Zn2AlNSe2 (Cmc21)

This crystal was built from Zn2AlNO2 (Cmc21) by replacing O by Se.

Method
The geometry is from PBEsol (VASP, 520 eV cutoff) under symmetry constraints. Values from the hybrid HSE06 (VASP), the machine-learned potential SevenNet-0+D3(BJ) and r2SCAN (VASP) follow a separate relaxation.

Computing times, on virtual CPUs of a shared Intel Xeon server
Method | k-points | One run
PBEsol (VASP) | 4×4×4 | not given
r2SCAN (VASP) | 4×4×4 | not given
TASK (GPAW) | 4×4×4 | 14 min on 6 CPUs
RS-DDH (VASP) | 3×3×2 | not given
HSE06 (VASP) | 3×3×3 | not given
SevenNet-0+D3(BJ) | n/a | under 1 s on 1 CPU
One run is the wall time to compute the 12-atom cell from scratch, at fixed geometry with those k-points, plus any analysis of its bands, orbitals and charges, which differs between methods. One run of RS-DDH (VASP) leaves out the run for its permittivity. Semilocal runs correct the energies, forces and stresses of HSE06 (VASP) for a coarse k-mesh, and a single run's time leaves them out.

The HSE06 k-mesh is coarse, which can put its gap about 0.05 eV off.

Properties
Property | PBEsol | HSE06 | SevenNet-0+D3(BJ) | r2SCAN
Band gap (eV) | 1.69 | 2.84 | n/a | 2.31
Formation energy (eV/atom) | −0.733 | −0.852 | −0.724 | −0.886
Volume per atom (Å³) | 17.68 | 17.98 | 18.03 | 17.85
Bulk modulus (GPa) | 94 | n/a | 83 | n/a
Harmonic-mean electron mass (m_e) | 0.150 | 0.175 | n/a | 0.176
Harmonic-mean hole mass (m_e) | 0.40 | 0.47 | n/a | 0.47
Shear modulus (GPa) | 42 | n/a | 31 | n/a
Debye temperature from elasticity (K) | 364 | n/a | 313 | n/a
Highest TO phonon at Γ (cm⁻¹) | 746 | n/a | 669 | n/a

In PBEsol the gap is direct; the valence edge is mainly Se p and N p; the conduction edge is mainly Se s and Zn s.

Stability
At 0 K, PBEsol finds no imaginary vibration at the zone centre.

Structure
Orthorhombic, Cmc21 (No. 36), with a = 11.275 Å, b = 6.386 Å, c = 5.893 Å
N 4a (0, 0.627, 0.128)
Se 8b (0.1589, 0.173, 0.110)
Al 4a (0, 0.613, 0.446)
Zn 8b (0.3629, 0.296, 0.024)

Al has 2 N at 1.87 to 1.88 and 2 Se at 2.45 Å; Zn has 1 N at 1.98 and 3 Se at 2.46 to 2.48 Å.